Relaxed structures: Sr6RhGa2

In Sr6RhGa2, one Ga atom in 6 was replaced by In or Pb. All runs used one cell of 27 atoms, in which the atoms and the lattice relaxed.

Sr6RhGa2 (P31m), relaxed in r2SCAN+SOC:
{"group": "P31m", "cell": {"a": 8.927, "c": 4.454}, "sites": [["Ga", "2b", "1/3", "2/3", 0.5002], ["Rh", "1a", 0, 0, 0], ["Sr", "3c", 0, 0.4141, 0.9999], ["Sr", "3c", 0, 0.7587, 0.5]]}

Sr6RhGa2 (P31m), relaxed in HSE06:
{"group": "P31m", "cell": {"a": 9.059, "c": 4.415}, "sites": [["Ga", "2b", "1/3", "2/3", 0.4999], ["Rh", "1a", 0, 0, 0], ["Sr", "3c", 0, 0.2394, 0.5], ["Sr", "3c", 0, 0.5852, 0]]}

In substituting for Ga in Sr6RhGa2 (P31m), 1 in 6, relaxed in r2SCAN:
{"group": "R3", "cell": {"a": 15.576, "c": 13.327}, "sites": [["Ga", "3a", 0, 0, 0.4966], ["Ga", "3a", 0, 0, 0.8366], ["Ga", "9b", 0.001, 0.6672, 0.4999], ["In", "3a", 0, 0, 0.1672], ["Rh", "9b", 0.0035, 0.3349, 0.3333], ["Sr", "9b", 0.0561, 0.863, 0.6665], ["Sr", "9b", 0.0568, 0.8577, 0.9995], ["Sr", "9b", 0.059, 0.8579, 0.334], ["Sr", "9b", 0.1578, 0.4111, 0.8329], ["Sr", "9b", 0.1609, 0.4154, 0.1648], ["Sr", "9b", 0.161, 0.4146, 0.5022]]}

In substituting for Ga in Sr6RhGa2 (P31m), 1 in 6, relaxed in PBEsol:
{"group": "R3", "cell": {"a": 15.38, "c": 13.099}, "sites": [["Ga", "3a", 0, 0, 0.1617], ["Ga", "3a", 0, 0, 0.5047], ["Ga", "9b", 0.001, 0.6671, 0.1665], ["In", "3a", 0, 0, 0.8341], ["Rh", "9b", 0.0043, 0.3351, 0], ["Sr", "9b", 0.058, 0.8644, 0.3334], ["Sr", "9b", 0.0588, 0.8585, 0.6664], ["Sr", "9b", 0.0614, 0.8585, 0.0003], ["Sr", "9b", 0.1581, 0.4114, 0.4995], ["Sr", "9b", 0.1614, 0.4147, 0.1695], ["Sr", "9b", 0.1616, 0.416, 0.8309]]}

In substituting for Ga in Sr6RhGa2 (P31m), 1 in 6, relaxed in r2SCAN+SOC:
{"group": "R3", "cell": {"a": 15.574, "c": 13.333}, "sites": [["Ga", "3a", 0, 0, 0.1636], ["Ga", "3a", 0, 0, 0.5031], ["Ga", "9b", 0.0009, 0.6672, 0.1666], ["In", "3a", 0, 0, 0.8338], ["Rh", "9b", 0.0034, 0.3348, 0], ["Sr", "9b", 0.0561, 0.863, 0.3332], ["Sr", "9b", 0.0567, 0.8578, 0.6662], ["Sr", "9b", 0.0589, 0.858, 0.0006], ["Sr", "9b", 0.1578, 0.4111, 0.4996], ["Sr", "9b", 0.161, 0.4153, 0.8316], ["Sr", "9b", 0.1611, 0.4146, 0.1688]]}

In substituting for Ga in Sr6RhGa2 (P31m), 1 in 6, relaxed in HSE06:
{"group": "R3", "cell": {"a": 15.794, "c": 13.223}, "sites": [["Ga", "3a", 0, 0, 0.4967], ["Ga", "3a", 0, 0, 0.8366], ["Ga", "9b", 0.001, 0.6673, 0.5], ["In", "3a", 0, 0, 0.1671], ["Rh", "9b", 0.0034, 0.3346, 0.3333], ["Sr", "9b", 0.0557, 0.8625, 0.6667], ["Sr", "9b", 0.0564, 0.8573, 0.9995], ["Sr", "9b", 0.0584, 0.8576, 0.3338], ["Sr", "9b", 0.157, 0.4115, 0.8329], ["Sr", "9b", 0.1596, 0.4141, 0.5021], ["Sr", "9b", 0.1598, 0.4151, 0.1649]]}

Pb substituting for Ga in Sr6RhGa2 (P31m), 1 in 6, relaxed in r2SCAN:
{"group": "R3", "cell": {"a": 15.515, "c": 13.397}, "sites": [["Ga", "3a", 0, 0, 0.1781], ["Ga", "3a", 0, 0, 0.4879], ["Ga", "9b", 0.0014, 0.6667, 0.5], ["Pb", "3a", 0, 0, 0.8329], ["Rh", "9b", 0.0008, 0.3362, 0.3334], ["Sr", "9b", 0.0559, 0.8603, 0.0039], ["Sr", "9b", 0.0581, 0.8603, 0.6637], ["Sr", "9b", 0.0584, 0.8584, 0.3327], ["Sr", "9b", 0.1597, 0.4134, 0.8365], ["Sr", "9b", 0.1607, 0.4145, 0.5001], ["Sr", "9b", 0.1608, 0.4151, 0.1635]]}

Pb substituting for Ga in Sr6RhGa2 (P31m), 1 in 6, relaxed in PBEsol:
{"group": "R3", "cell": {"a": 15.345, "c": 13.149}, "sites": [["Ga", "3a", 0, 0, 0.1743], ["Ga", "3a", 0, 0, 0.4918], ["Ga", "9b", 0.0012, 0.667, 0.5], ["Pb", "3a", 0, 0, 0.8338], ["Rh", "9b", 0.0001, 0.3344, 0.3333], ["Sr", "9b", 0.059, 0.8602, 0.003], ["Sr", "9b", 0.0598, 0.8604, 0.3327], ["Sr", "9b", 0.0598, 0.8604, 0.6643], ["Sr", "9b", 0.1604, 0.4143, 0.8348], ["Sr", "9b", 0.1604, 0.4142, 0.5], ["Sr", "9b", 0.1611, 0.4154, 0.1651]]}

Pb substituting for Ga in Sr6RhGa2 (P31m), 1 in 6, relaxed in r2SCAN+SOC:
{"group": "R3", "cell": {"a": 15.517, "c": 13.385}, "sites": [["Ga", "3a", 0, 0, 0.1761], ["Ga", "3a", 0, 0, 0.4902], ["Ga", "9b", 0.0015, 0.6668, 0.5], ["Pb", "3a", 0, 0, 0.8329], ["Rh", "9b", 0.0006, 0.3359, 0.3334], ["Sr", "9b", 0.056, 0.8601, 0.0036], ["Sr", "9b", 0.058, 0.8587, 0.3328], ["Sr", "9b", 0.058, 0.8601, 0.6638], ["Sr", "9b", 0.1599, 0.4136, 0.836], ["Sr", "9b", 0.1606, 0.4145, 0.5], ["Sr", "9b", 0.1608, 0.415, 0.1641]]}

Pb substituting for Ga in Sr6RhGa2 (P31m), 1 in 6, relaxed in HSE06:
{"group": "R3", "cell": {"a": 15.718, "c": 13.309}, "sites": [["Ga", "3a", 0, 0, 0.5139], ["Ga", "3a", 0, 0, 0.819], ["Ga", "9b", 0.0001, 0.6685, 0.1667], ["Pb", "3a", 0, 0, 0.1656], ["Rh", "9b", 0.0014, 0.3374, 0.6667], ["Sr", "9b", 0.0551, 0.8613, 0.3377], ["Sr", "9b", 0.0581, 0.8577, 0.6661], ["Sr", "9b", 0.0582, 0.8609, 0.9965], ["Sr", "9b", 0.1583, 0.4124, 0.1706], ["Sr", "9b", 0.1594, 0.4145, 0.4964], ["Sr", "9b", 0.1603, 0.4149, 0.8332]]}
